Relaxed structures: SrHfO3

In SrHfO3, a fraction x of the Hf atoms was replaced by Zr. Every composition used one cell of 10 atoms with 2 of these sites, and the atoms and the lattice relaxed.

SrHfO3 (I4/mcm), relaxed in MS-B86bl (VASP):
{"group": "I4/mcm", "cell": {"a": 5.779, "c": 8.308}, "sites": [["Hf", "4c", 0, 0, 0], ["O", "4a", 0, 0, 0.25], ["O", "8h", 0.2012, 0.2988, 0.5], ["Sr", "4b", 0, 0.5, 0.25]]}

Sr2HfZrO6 (I4/m), unstable to distortion according to a learned potential, relaxed in HSE06 (VASP):
{"group": "I4/m", "cell": {"a": 5.75, "c": 8.295}, "sites": [["Hf", "2b", 0, 0, 0.5], ["O", "4e", 0, 0, 0.2511], ["O", "8h", 0.1953, 0.3023, 0.5], ["Sr", "4d", 0, 0.5, 0.25], ["Zr", "2a", 0, 0, 0]]}

Sr2HfZrO6 (I4/m), unstable to distortion according to a learned potential, relaxed in MS-B86bl (VASP):
{"group": "I4/m", "cell": {"a": 5.801, "c": 8.355}, "sites": [["Hf", "2b", 0, 0, 0.5], ["O", "4e", 0, 0, 0.2514], ["O", "8h", 0.1968, 0.3003, 0.5], ["Sr", "4d", 0, 0.5, 0.25], ["Zr", "2a", 0, 0, 0]]}

SrZrO3 (I4/mcm), unstable to distortion according to a learned potential, relaxed in HSE06 (VASP):
{"group": "I4/mcm", "cell": {"a": 5.769, "c": 8.334}, "sites": [["O", "4a", 0, 0, 0.25], ["O", "8h", 0.1941, 0.3059, 0.5], ["Sr", "4b", 0, 0.5, 0.25], ["Zr", "4c", 0, 0, 0]]}

SrZrO3 (I4/mcm), unstable to distortion according to a learned potential, relaxed in MS-B86bl (VASP):
{"group": "I4/mcm", "cell": {"a": 5.824, "c": 8.401}, "sites": [["O", "4a", 0, 0, 0.25], ["O", "8h", 0.1954, 0.3046, 0.5], ["Sr", "4b", 0, 0.5, 0.25], ["Zr", "4c", 0, 0, 0]]}
